Relaxed structures: BaZnSe2

Films of BaZnSe2 with (001) faces were cut to different thicknesses. Each has the bulk's composition, and bare surfaces. Indices refer to the conventional cell of the ordered crystal (Pnma). The in-plane lattice was held at the bulk's, and all atoms relaxed.

BaZnSe2 (Pnma), relaxed in PBEsol (VASP):
{"group": "Pnma", "cell": {"a": 7.162, "b": 4.182, "c": 15.173}, "sites": [["Ba", "4c", 0.0446, 0.25, 0.8446], ["Se", "4c", 0.2247, 0.25, 0.4804], ["Se", "4c", 0.2304, 0.75, 0.7089], ["Zn", "4c", 0.1111, 0.75, 0.5641]]}

BaZnSe2 (Pnma), relaxed in r2SCAN (VASP):
{"group": "Pnma", "cell": {"a": 7.264, "b": 4.232, "c": 15.389}, "sites": [["Ba", "4c", 0.048, 0.25, 0.8435], ["Se", "4c", 0.2219, 0.25, 0.48], ["Se", "4c", 0.2302, 0.75, 0.7058], ["Zn", "4c", 0.1109, 0.75, 0.5632]]}

The (001) surface of BaZnSe2 (Pnma), 7.6 Å film, relaxed in HSE06 (VASP):
8
Lattice="7.2883 0 0 0 4.2318 0 0 0 19.3347" pbc="T T F"
Se 5.333 3.174 6.49
Ba 0.027 1.058 7.445
Zn 4.5 3.174 8.682
Se 2.031 3.174 9.246
Se 5.257 1.058 10.088
Zn 2.788 1.058 10.653
Ba 7.261 3.174 11.889
Se 1.956 1.058 12.845

The (001) surface of BaZnSe2 (Pnma), 7.6 Å film, relaxed in PBEsol (VASP):
8
Lattice="7.163 0 0 0 4.1822 0 0 0 19.3347" pbc="T T F"
Se 5.188 3.137 6.5
Ba 0.003 1.046 7.471
Zn 4.446 3.137 8.711
Se 1.981 3.137 9.248
Se 5.182 1.046 10.087
Zn 2.717 1.046 10.624
Ba 7.16 3.137 11.864
Se 1.975 1.046 12.834

The (001) surface of BaZnSe2 (Pnma), 7.6 Å film, relaxed in r2SCAN (VASP):
8
Lattice="7.2633 0 0 0 4.2309 0 0 0 19.3347" pbc="T T F"
Se 5.281 3.173 6.497
Ba 0.035 1.058 7.435
Zn 4.497 3.173 8.695
Se 2.026 3.173 9.248
Se 5.237 1.058 10.087
Zn 2.766 1.058 10.639
Ba 7.229 3.173 11.9
Se 1.983 1.058 12.837

The (001) surface of BaZnSe2 (Pnma), 15.2 Å film, relaxed in HSE06 (VASP):
16
Lattice="7.2883 0 0 0 4.2318 0 0 0 26.9251" pbc="T T F"
Se 5.408 3.174 6.397
Ba 0.077 1.058 7.411
Zn 4.529 3.174 8.566
Se 2.092 3.174 9.218
Se 5.304 1.058 9.985
Zn 2.844 1.058 10.522
Ba 6.932 3.174 12.079
Se 1.969 1.058 12.734
Se 5.613 1.058 14.192
Ba 3.288 3.174 14.846
Zn 6.488 1.058 16.403
Se 1.66 1.058 16.94
Se 5.736 3.174 17.707
Zn 0.884 3.174 18.359
Ba 3.721 1.058 19.514
Se 1.764 3.174 20.528

The (001) surface of BaZnSe2 (Pnma), 15.2 Å film, relaxed in PBEsol (VASP):
16
Lattice="7.163 0 0 0 4.1822 0 0 0 26.9251" pbc="T T F"
Se 5.264 3.137 6.458
Ba 0.056 1.046 7.486
Zn 4.459 3.137 8.642
Se 2.028 3.137 9.289
Se 5.225 1.046 10.028
Zn 2.784 1.046 10.571
Ba 6.863 3.137 12.062
Se 1.974 1.046 12.788
Se 5.555 1.046 14.137
Ba 3.282 3.137 14.863
Zn 6.365 1.046 16.354
Se 1.643 1.046 16.897
Se 5.609 3.137 17.636
Zn 0.877 3.137 18.283
Ba 3.638 1.046 19.439
Se 1.683 3.137 20.467

The (001) surface of BaZnSe2 (Pnma), 15.2 Å film, relaxed in r2SCAN (VASP):
16
Lattice="7.2633 0 0 0 4.2309 0 0 0 26.9251" pbc="T T F"
Se 5.347 3.173 6.401
Ba 0.079 1.058 7.395
Zn 4.513 3.173 8.576
Se 2.075 3.173 9.226
Se 5.281 1.058 9.976
Zn 2.832 1.058 10.519
Ba 6.929 3.173 12.059
Se 1.997 1.058 12.731
Se 5.629 1.058 14.194
Ba 3.297 3.173 14.866
Zn 6.463 1.058 16.406
Se 1.65 1.058 16.949
Se 5.707 3.173 17.699
Zn 0.881 3.173 18.349
Ba 3.711 1.058 19.531
Se 1.716 3.173 20.524

The (001) surface of BaZnSe2 (Pnma), 22.8 Å film, relaxed in HSE06 (VASP):
24
Lattice="7.2883 0 0 0 4.2318 0 0 0 34.5155" pbc="T T F"
Se 5.38 3.174 6.337
Ba 0.048 1.058 7.353
Zn 4.498 3.174 8.505
Se 2.063 3.174 9.17
Se 5.278 1.058 9.922
Zn 2.823 1.058 10.476
Ba 6.922 3.174 12.007
Se 1.952 1.058 12.691
Se 5.582 1.058 14.098
Ba 3.275 3.174 14.812
Zn 6.473 1.058 16.298
Se 1.62 1.058 16.927
Se 5.669 3.174 17.588
Zn 0.815 3.174 18.218
Ba 4.013 1.058 19.704
Se 1.706 3.174 20.417
Se 5.336 3.174 21.824
Ba 0.366 1.058 22.509
Zn 4.465 3.174 24.039
Se 2.011 3.174 24.593
Se 5.225 1.058 25.345
Zn 2.79 1.058 26.011
Ba 7.24 3.174 27.162
Se 1.908 1.058 28.179

The (001) surface of BaZnSe2 (Pnma), 22.8 Å film, relaxed in PBEsol (VASP):
24
Lattice="7.163 0 0 0 4.1822 0 0 0 34.5155" pbc="T T F"
Se 5.239 3.137 6.457
Ba 0.031 1.046 7.487
Zn 4.433 3.137 8.642
Se 2.002 3.137 9.297
Se 5.196 1.046 10.025
Zn 2.758 1.046 10.584
Ba 6.845 3.137 12.048
Se 1.948 1.046 12.802
Se 5.515 1.046 14.101
Ba 3.257 3.137 14.884
Zn 6.363 1.046 16.3
Se 1.614 1.046 16.949
Se 5.549 3.137 17.567
Zn 0.8 3.137 18.216
Ba 3.906 1.046 19.632
Se 1.648 3.137 20.415
Se 5.215 3.137 21.714
Ba 0.318 1.046 22.468
Zn 4.405 3.137 23.931
Se 1.967 3.137 24.491
Se 5.161 1.046 25.219
Zn 2.73 1.046 25.873
Ba 7.132 3.137 27.029
Se 1.924 1.046 28.058

The (001) surface of BaZnSe2 (Pnma), 22.8 Å film, relaxed in r2SCAN (VASP):
24
Lattice="7.2633 0 0 0 4.2309 0 0 0 34.5155" pbc="T T F"
Se 5.317 3.173 6.357
Ba 0.048 1.058 7.348
Zn 4.485 3.173 8.534
Se 2.049 3.173 9.188
Se 5.257 1.058 9.926
Zn 2.814 1.058 10.483
Ba 6.918 3.173 11.995
Se 1.977 1.058 12.695
Se 5.593 1.058 14.103
Ba 3.279 3.173 14.835
Zn 6.455 1.058 16.297
Se 1.615 1.058 16.94
Se 5.648 3.173 17.576
Zn 0.808 3.173 18.218
Ba 3.984 1.058 19.681
Se 1.67 3.173 20.413
Se 5.287 3.173 21.821
Ba 0.346 1.058 22.521
Zn 4.449 3.173 24.032
Se 2.006 3.173 24.589
Se 5.215 1.058 25.328
Zn 2.778 1.058 25.981
Ba 7.215 3.173 27.167
Se 1.947 1.058 28.159
